Crystal record: Na2SnBi5 (I4/mmm)

This crystal was derived from CaPb3 (Pm-3m) by replacing Ca by Na, then replacing Pb by Sn, then replacing 83.3% of the Sn by Bi in an ordered pattern.

How was it computed?
r2SCAN: meta-GGA DFT (VASP), gave the structure
PBEsol: plane-wave DFT (VASP), relaxed for itself
MACE-MPA-0: machine-learned potential, relaxed for itself

Computing times, on virtual CPUs of a shared server
Method | k-points | One run
r2SCAN (VASP) | 8×8×8 | 2.8 min on 6 CPUs
PBEsol (VASP) | 8×8×8 | 2.8 min on 2 CPUs
MACE-MPA-0 | n/a | under 1 s on 1 CPU
One run is the wall time to compute the 8-atom cell from scratch, at fixed geometry with those k-points, plus any analysis of its bands, orbitals and charges, which differs between methods.

The density of states is a broadened average over interpolated bands, and can be 20% or more from the value at the Fermi level itself.

What does the calculation predict?
Formation energy (eV/atom): r2SCAN gives −0.095, PBEsol gives −0.137, MACE-MPA-0 gives −0.146
Volume per atom (Å³): r2SCAN gives 29.45, PBEsol gives 28.65, MACE-MPA-0 gives 30.09
Bulk modulus (GPa): MACE-MPA-0 gives 39
Density of states within 0.4 eV of E_F (states/eV per atom): r2SCAN gives 0.51, PBEsol gives 0.53

It has no band gap in r2SCAN, and the states at the Fermi level are mainly Bi p.

What is known of its stability?
At 0 K, MACE-MPA-0 finds a vibration that is very soft or unstable.

Where are the atoms?
The crystal is tetragonal (I4/mmm). Its primitive cell in POSCAR format:
Na2SnBi5
1.0
0 0.1391 -6.8874
4.9685 3.3741 3.3741
4.9685 -3.3741 -3.3741
Na Bi Sn
2 5 1
Direct
0 0 0
0 0.5 0.5
0 0.5 0
0 0 0.5
0.5 0.5 0.5
0.5 0 0
0.5 0.5 0
0.5 0 0.5